Relaxed structures: Pt2Si3

One point defect at a time was put into Pt2Si3: Pt-on-Si antisite (4-fold site); Pt interstitial; H interstitial. The perfect cell has 30 atoms. Its lattice was held, and the atoms relaxed.

A neutral Pt-on-Si antisite (4-fold site) in Pt2Si3 (P63/mmc), 30-atom cell, relaxed in PBEsol (VASP):
{"group": "P31m", "cell": {"a": 6.761, "c": 11.972}, "sites": [["Pt", "1a", 0, 0, 0.141], ["Pt", "1a", 0, 0, 0.3587], ["Pt", "1a", 0, 0, 0.5921], ["Pt", "2b", "1/3", "2/3", 0.136], ["Pt", "2b", "1/3", "2/3", 0.3597], ["Pt", "3c", 0, 0.3154, 0.8644], ["Pt", "3c", 0, 0.401, 0.6464], ["Si", "1a", 0, 0, 0.9448], ["Si", "2b", "1/3", "2/3", 0.5546], ["Si", "2b", "1/3", "2/3", 0.9287], ["Si", "3c", 0, 0.3217, 0.4433], ["Si", "3c", 0, 0.3347, 0.0651], ["Si", "3c", 0, 0.6634, 0.2507], ["Si", "3c", 0, 0.7253, 0.7318]]}

A neutral Pt interstitial in Pt2Si3 (P63/mmc), 30-atom cell, relaxed in PBEsol (VASP):
31
Lattice="0 6.7613 0 -5.8555 -3.3807 0 0 0 11.9721" pbc="T T T"
Si -2 1.079 0.813
Si -3.914 4.407 0.804
Si -0.067 4.399 0.795
Pt -0.027 2.124 1.636
Pt -4.015 2.154 1.622
Pt -1.998 5.541 1.624
Si -3.833 0.026 2.885
Si -5.76 3.423 3.037
Si -1.836 3.428 2.982
Pt -5.678 -0.861 4.273
Pt -1.848 -0.937 4.268
Pt -3.67 2.371 4.259
Si -3.833 -2.177 5.11
Si -5.741 1.393 5.128
Si -1.686 1.276 5.162
Si -2.095 -1.126 6.638
Si -5.663 -0.767 6.647
Si -3.627 2.224 6.636
Pt -3.754 0.145 7.577
Pt -1.343 1.256 7.605
Pt -4.011 4.23 7.59
Pt -0.178 4.92 7.575
Si -1.896 3.407 8.81
Si -5.803 3.385 9.269
Si -3.905 -0.06 9.808
Pt -1.918 1.161 10.329
Pt -0.051 4.475 10.326
Pt -3.823 4.414 10.358
Si -5.835 -1.18 11.214
Si -3.914 2.207 11.217
Si -1.917 5.643 11.216

A neutral H interstitial in Pt2Si3 (P63/mmc), 30-atom cell, relaxed in PBEsol (VASP):
31
Lattice="0 6.7613 0 -5.8555 -3.3807 0 0 0 11.9721" pbc="T T T"
Si -5.637 1.215 0.74
Si -3.676 4.583 0.74
Si -1.707 1.228 0.752
Pt -5.604 -1.017 1.618
Pt -3.674 2.343 1.614
Pt -1.729 5.746 1.606
Si -5.72 3.385 2.921
Si -1.807 3.386 2.903
Si -3.773 -0.003 2.969
Pt -3.941 2.14 4.298
Pt -0.049 2.125 4.294
Pt -1.98 5.497 4.287
Si -3.936 4.398 5.147
Si -2.01 0.996 5.155
Si -0.021 4.403 5.158
Si -3.998 2.147 6.743
Si -0.185 2.152 6.673
Si -2.072 5.54 6.713
Pt -2.077 1.005 7.62
Pt -4.06 4.397 7.581
Pt -0.171 4.428 7.58
H -4.774 -0.729 7.84
Si -5.828 3.31 8.889
Si -1.922 3.33 8.89
Si -3.643 0.059 9.286
Pt -5.567 1.214 10.274
Pt -1.623 1.215 10.305
Pt -3.581 4.559 10.28
Si -5.558 -1.052 11.157
Si -3.639 2.312 11.162
Si -1.678 5.698 11.159
